Relaxed structures: Zn2Te3O8

Films of Zn2Te3O8 with (001) faces were cut to different thicknesses. Each has the bulk's composition, and bare surfaces. The in-plane lattice was held at the bulk's, and all atoms relaxed.

The (001) surface of Zn2Te3O8 (C2/c), 5.8 Å film, relaxed in PBEsol (VASP):
13
Lattice="5.2087 0 0 -2.6044 6.2876 0 0 0 17.9335" pbc="T T F"
O 2.625 2.893 6.474
Te 1.706 4.493 6.659
O -1.999 5.095 7.667
O -0.51 1.232 7.757
Zn -1.178 3.027 7.934
O 0.591 4.077 8.137
Te 0.704 0.476 8.967
O 3.196 3.163 9.797
Zn 1.427 4.213 10
O 2.094 6.008 10.176
O 0.605 2.144 10.267
Te -0.898 2.747 11.274
O 0.021 4.347 11.459

The (001) surface of Zn2Te3O8 (C2/c), 11.5 Å film, relaxed in PBEsol (VASP):
26
Lattice="5.2087 0 0 -2.6044 6.2876 0 0 0 23.6928" pbc="T T F"
O 2.67 2.888 6.44
Te 1.741 4.478 6.675
O -1.962 5.066 7.688
O 4.63 1.124 7.789
Zn -1.153 2.977 7.926
O 0.627 4.002 8.139
Te 0.732 0.476 8.948
O 3.183 2.99 9.716
Zn 1.468 4.011 10.025
O 2.259 5.836 10.231
O 0.559 2.08 10.269
Te 4.142 2.54 11.312
O -0.112 4.239 11.38
O 2.717 3.953 12.313
Te -1.538 5.652 12.381
O 2.045 6.112 13.424
O 0.345 2.356 13.462
Zn 1.136 4.181 13.667
O -0.579 5.202 13.976
Te 4.476 1.429 14.745
O 1.977 4.189 15.553
Zn -1.451 5.215 15.767
O 0.578 0.781 15.904
O -0.642 3.126 16.004
Te 0.864 3.714 17.017
O -0.065 5.304 17.252

The (001) surface of Zn2Te3O8 (C2/c), 17.3 Å film, relaxed in PBEsol (VASP):
39
Lattice="5.2087 0 0 -2.6044 6.2876 0 0 0 29.4522" pbc="T T F"
O 2.669 2.885 6.436
Te 1.741 4.475 6.674
O -1.96 5.061 7.685
O 4.636 1.12 7.78
Zn -1.148 2.972 7.913
O 0.628 4.001 8.139
Te 0.732 0.469 8.945
O 3.183 2.991 9.704
Zn 1.466 4.013 10.032
O 2.249 5.84 10.225
O 0.557 2.08 10.256
Te 4.137 2.535 11.294
O -0.107 4.222 11.405
O 2.701 3.936 12.292
Te -1.566 5.637 12.41
O 2.004 6.082 13.431
O 0.394 2.266 13.479
Zn 1.104 4.139 13.663
O -0.61 5.166 14.001
Te 4.437 1.428 14.726
O 1.994 3.978 15.452
Zn -1.5 5.005 15.79
O 0.394 0.59 15.973
O -0.6 3.062 16.021
Te 1.039 3.507 17.042
O 0.097 5.209 17.16
O 2.498 4.922 18.047
Te 4.137 0.322 18.159
O 0.557 0.777 19.196
O -0.356 3.304 19.227
Zn -1.139 5.131 19.42
O 0.578 6.153 19.748
Te 0.732 2.387 20.508
O -1.976 5.143 21.313
Zn 1.457 6.172 21.539
O -0.573 1.737 21.673
O 0.644 4.084 21.767
Te -0.864 4.669 22.778
O 0.064 6.26 23.016
